Relaxed structures: CdMg2O3

In CdMg2O3, a fraction x of the O atoms was replaced by S. Every composition used one cell of 12 atoms with 6 of these sites, and the atoms and the lattice relaxed.

CdMg2SO2 (Cm), relaxed in PBEsol (our DFT code):
{"group": "Cm", "cell": {"a": 18.252, "b": 3.569, "c": 5.984, "beta": 104.36}, "sites": [["Cd", "2a", 0.3122, 0.5, 0.4636], ["Cd", "2a", 0.3626, 0, 0.9377], ["Mg", "2a", 0.0104, 0.5, 0.5087], ["Mg", "2a", 0.0145, 0, 0.0811], ["Mg", "2a", 0.1491, 0.5, 0.9874], ["Mg", "2a", 0.1625, 0, 0.5095], ["O", "2a", 0.1208, 0.5, 0.629], ["O", "2a", 0.1251, 0, 0.1412], ["O", "2a", 0.2724, 0, 0.595], ["O", "2a", 0.4826, 0, 0.1715], ["S", "2a", 0.2862, 0.5, 0.0523], ["S", "2a", 0.4515, 0.5, 0.6731]]}

CdMg2S2O (Cm), relaxed in PBEsol (our DFT code):
{"group": "Cm", "cell": {"a": 19.701, "b": 3.756, "c": 6.575, "beta": 109.18}, "sites": [["Cd", "2a", 0.3347, 0.5, 0.4949], ["Cd", "2a", 0.3529, 0, 0.0324], ["Mg", "2a", 0.0137, 0.5, 0.4635], ["Mg", "2a", 0.1501, 0.5, 0.9423], ["Mg", "2a", 0.1556, 0, 0.5339], ["Mg", "2a", 0.4917, 0.5, 0.0238], ["O", "2a", 0.1211, 0.5, 0.6177], ["O", "2a", 0.4712, 0, 0.1376], ["S", "2a", 0.121, 0, 0.1364], ["S", "2a", 0.2832, 0.5, 0.1039], ["S", "2a", 0.2855, 0, 0.6404], ["S", "2a", 0.4693, 0.5, 0.6231]]}

CdMg2S2O (Cm), relaxed in LDA (CP2K):
{"group": "Cm", "cell": {"a": 19.639, "b": 3.743, "c": 6.571, "beta": 109.48}, "sites": [["Cd", "2a", 0.3345, 0.5, 0.4927], ["Cd", "2a", 0.3529, 0, 0.0364], ["Mg", "2a", 0.0136, 0.5, 0.4627], ["Mg", "2a", 0.1484, 0.5, 0.9419], ["Mg", "2a", 0.1572, 0, 0.5361], ["Mg", "2a", 0.4907, 0.5, 0.0205], ["O", "2a", 0.1213, 0.5, 0.618], ["O", "2a", 0.4711, 0, 0.137], ["S", "2a", 0.1204, 0, 0.1371], ["S", "2a", 0.2825, 0.5, 0.1027], ["S", "2a", 0.2877, 0, 0.6434], ["S", "2a", 0.4696, 0.5, 0.6216]]}

Cd2Mg4S5O (Cm), relaxed in PBEsol (our DFT code):
{"group": "Cm", "cell": {"a": 20.32, "b": 3.904, "c": 6.79, "beta": 109.4}, "sites": [["Cd", "2a", 0.3308, 0.5, 0.4975], ["Cd", "2a", 0.3396, 0, 0.011], ["Mg", "2a", 0.0035, 0, 0.9966], ["Mg", "2a", 0.0178, 0.5, 0.5215], ["Mg", "2a", 0.1527, 0, 0.5223], ["Mg", "2a", 0.1578, 0.5, 0.9467], ["O", "2a", 0.1223, 0.5, 0.6272], ["S", "2a", 0.1285, 0, 0.1261], ["S", "2a", 0.2805, 0, 0.6255], ["S", "2a", 0.2841, 0.5, 0.1124], ["S", "2a", 0.4641, 0.5, 0.621], ["S", "2a", 0.4682, 0, 0.1422]]}

CdMg2S3 (P3m1), relaxed in r2SCAN (our DFT code):
{"group": "P3m1", "cell": {"a": 4.055, "c": 9.931}, "sites": [["Cd", "1c", "2/3", "1/3", 0.3307], ["Mg", "1a", 0, 0, 0.9973], ["Mg", "1b", "1/3", "2/3", 0.6716], ["S", "1a", 0, 0, 0.7503], ["S", "1b", "1/3", "2/3", 0.4253], ["S", "1c", "2/3", "1/3", 0.0747]]}

CdMg2S3 (P3m1), relaxed in PBEsol (our DFT code):
{"group": "P3m1", "cell": {"a": 4.042, "c": 9.869}, "sites": [["Cd", "1a", 0, 0, 0.6689], ["Mg", "1b", "1/3", "2/3", 0.0017], ["Mg", "1c", "2/3", "1/3", 0.3289], ["S", "1a", 0, 0, 0.924], ["S", "1b", "1/3", "2/3", 0.2499], ["S", "1c", "2/3", "1/3", 0.5765]]}
